Relaxed structures: Ge2Si5C5

One point defect at a time was put into Ge2Si5C5: Ge vacancy (3-fold site); Si interstitial. The perfect cell has 48 atoms. Its lattice was held, and the atoms relaxed.

Ge2Si5C5 (P3m1), relaxed in r2SCAN:
{"group": "P3m1", "cell": {"a": 3.191, "c": 16.66}, "sites": [["C", "1a", 0, 0, 0.3838], ["C", "1a", 0, 0, 0.7688], ["C", "1a", 0, 0, 0.8671], ["C", "1c", "2/3", "1/3", 0.0191], ["C", "1c", "2/3", "1/3", 0.5431], ["Ge", "1b", "1/3", "2/3", 0.5852], ["Ge", "1c", "2/3", "1/3", 0.4251], ["Si", "1a", 0, 0, 0.2715], ["Si", "1b", "1/3", "2/3", 0.0547], ["Si", "1b", "1/3", "2/3", 0.1961], ["Si", "1b", "1/3", "2/3", 0.7304], ["Si", "1c", "2/3", "1/3", 0.9051]]}

Ge2Si5C5 (P3m1), relaxed in PBEsol:
{"group": "P3m1", "cell": {"a": 3.173, "c": 16.725}, "sites": [["C", "1a", 0, 0, 0.1338], ["C", "1a", 0, 0, 0.2304], ["C", "1a", 0, 0, 0.6155], ["C", "1b", "1/3", "2/3", 0.4565], ["C", "1b", "1/3", "2/3", 0.9819], ["Ge", "1b", "1/3", "2/3", 0.5739], ["Ge", "1c", "2/3", "1/3", 0.4141], ["Si", "1a", 0, 0, 0.7273], ["Si", "1b", "1/3", "2/3", 0.0955], ["Si", "1c", "2/3", "1/3", 0.2693], ["Si", "1c", "2/3", "1/3", 0.8053], ["Si", "1c", "2/3", "1/3", 0.9465]]}

A neutral Ge vacancy (3-fold site) in Ge2Si5C5 (P3m1), 48-atom cell, relaxed in r2SCAN:
{"group": "P3m1", "cell": {"a": 6.382, "c": 16.66}, "sites": [["C", "1b", "1/3", "2/3", 0.1328], ["C", "1b", "1/3", "2/3", 0.2314], ["C", "1b", "1/3", "2/3", 0.6194], ["C", "1c", "2/3", "1/3", 0.4566], ["C", "1c", "2/3", "1/3", 0.9811], ["C", "3d", 0.1666, 0.3333, 0.9808], ["C", "3d", 0.1779, 0.3557, 0.4581], ["C", "3d", 0.333, 0.1665, 0.1328], ["C", "3d", 0.3331, 0.1665, 0.6156], ["C", "3d", 0.3341, 0.167, 0.2312], ["Ge", "1c", "2/3", "1/3", 0.5736], ["Ge", "3d", 0.167, 0.3339, 0.573], ["Ge", "3d", 0.5013, 0.0025, 0.4137], ["Si", "1a", 0, 0, 0.2732], ["Si", "1a", 0, 0, 0.8034], ["Si", "1a", 0, 0, 0.9455], ["Si", "1b", "1/3", "2/3", 0.7299], ["Si", "1c", "2/3", "1/3", 0.0957], ["Si", "3d", 0.1666, 0.3331, 0.0956], ["Si", "3d", 0.3326, 0.1663, 0.7272], ["Si", "3d", 0.5004, 0.0008, 0.9459], ["Si", "3d", 0.5005, 0.0011, 0.2698], ["Si", "3d", 0.5015, 0.0029, 0.8042]]}

A neutral Ge vacancy (3-fold site) in Ge2Si5C5 (P3m1), 48-atom cell, relaxed in PBEsol:
{"group": "P3m1", "cell": {"a": 6.347, "c": 16.725}, "sites": [["C", "1b", "1/3", "2/3", 0.1339], ["C", "1b", "1/3", "2/3", 0.2307], ["C", "1b", "1/3", "2/3", 0.6188], ["C", "1c", "2/3", "1/3", 0.456], ["C", "1c", "2/3", "1/3", 0.9824], ["C", "3d", 0.1666, 0.3333, 0.982], ["C", "3d", 0.1771, 0.3542, 0.4572], ["C", "3d", 0.3328, 0.1664, 0.134], ["C", "3d", 0.3329, 0.1664, 0.6145], ["C", "3d", 0.3339, 0.1669, 0.2307], ["Ge", "1c", "2/3", "1/3", 0.5726], ["Ge", "3d", 0.1671, 0.3342, 0.5719], ["Ge", "3d", 0.5015, 0.0031, 0.4127], ["Si", "1a", 0, 0, 0.2728], ["Si", "1a", 0, 0, 0.8053], ["Si", "1a", 0, 0, 0.947], ["Si", "1b", "1/3", "2/3", 0.7292], ["Si", "1c", "2/3", "1/3", 0.0964], ["Si", "3d", 0.1666, 0.3331, 0.0962], ["Si", "3d", 0.3317, 0.1659, 0.7256], ["Si", "3d", 0.5004, 0.0007, 0.9471], ["Si", "3d", 0.5005, 0.001, 0.2695], ["Si", "3d", 0.5029, 0.0058, 0.8057]]}

A neutral Si interstitial in Ge2Si5C5 (P3m1), 48-atom cell, relaxed in r2SCAN:
49
Lattice="6.3819 0 0 -3.1909 5.5269 0 0 0 16.6604" pbc="T T T"
Si 1.515 0.828 1.728
Si 4.704 0.84 1.721
Si -0.092 3.611 1.731
Si 3.107 3.601 1.74
C 1.52 2.685 2.342
C 4.712 2.687 2.339
C 3.117 5.449 2.337
C -0.068 5.453 2.349
C 4.769 2.715 3.946
C 3.172 5.481 3.946
C 1.576 2.715 3.962
C -0.014 5.483 3.964
Si -0.014 1.797 4.556
Si 3.191 1.805 4.575
Si -1.606 4.562 4.553
Si 1.595 4.568 4.576
Ge 0.06 1.836 6.877
Ge 3.286 1.853 6.922
Ge -1.526 4.601 6.874
Ge 1.689 4.619 6.926
C 1.668 0.925 7.5
C 0.077 3.682 7.509
C 4.881 0.935 7.618
C 3.29 3.697 7.597
Ge 1.718 0.942 9.411
Ge 0.121 3.714 9.423
Ge 3.35 3.727 9.548
Ge 4.923 0.957 9.58
C 1.738 2.797 10.042
C 3.303 0.024 10.056
C 0.155 0.034 10.207
C -1.443 2.812 10.228
Si 1.521 2.639 11.845
Si -0.199 5.389 11.872
Si 0.608 0.309 12.029
Si -0.983 3.12 12.048
Si 4.759 0.843 12.99
Si 2.865 1.945 13.684
Si 3.95 4.103 13.651
Si 1.54 4.194 13.71
Si 0.279 2.006 13.764
Si -1.745 4.487 15.908
Si -0.121 1.745 15.998
Si 3.058 1.745 15.97
Si 1.475 4.493 15.979
C 1.481 0.797 16.532
C 4.668 0.823 16.517
C -0.138 3.602 16.539
C 3.066 3.578 16.569

A neutral Si interstitial in Ge2Si5C5 (P3m1), 48-atom cell, relaxed in PBEsol:
49
Lattice="6.347 0 0 -3.1735 5.4966 0 0 0 16.7251" pbc="T T T"
Si 4.692 0.839 1.741
Si 3.102 3.586 1.737
Si 1.53 0.822 1.752
Si -0.078 3.607 1.752
C 1.523 2.674 2.357
C 4.698 2.678 2.354
C -0.052 5.429 2.386
C 3.114 5.422 2.354
C 4.75 2.706 3.948
C 3.164 5.453 3.948
C 1.576 2.705 3.961
C -0.002 5.458 3.979
Si -0.008 1.79 4.571
Si 3.179 1.799 4.588
Si -1.59 4.541 4.567
Si 1.593 4.546 4.588
Ge 0.058 1.828 6.908
Ge 3.264 1.844 6.933
Ge -1.523 4.58 6.888
Ge 1.675 4.597 6.933
C 1.663 0.919 7.535
C 0.073 3.673 7.535
C 4.842 0.926 7.641
C 3.262 3.678 7.599
Ge 1.708 0.933 9.452
Ge 0.108 3.705 9.452
Ge 3.313 3.708 9.541
Ge 4.885 0.951 9.601
C 1.718 2.787 10.065
C 0.144 0.024 10.209
C 3.283 0.026 10.163
C -1.462 2.805 10.209
Si 1.422 2.615 11.855
Si 0.531 0.315 12.026
Si -1.016 2.995 12.027
Si -0.238 5.321 11.992
Si 4.802 0.903 13.08
Si 2.781 1.883 13.735
Si 3.933 4.066 13.661
Si 1.469 4.16 13.736
Si 0.343 1.993 13.964
Si 3.069 1.726 16.037
Si -1.716 4.468 15.963
Si 1.475 4.488 16.037
Si -0.079 1.749 16.141
C 1.508 0.784 16.627
C 4.668 0.826 16.603
C -0.122 3.607 16.627
C 3.061 3.562 16.612
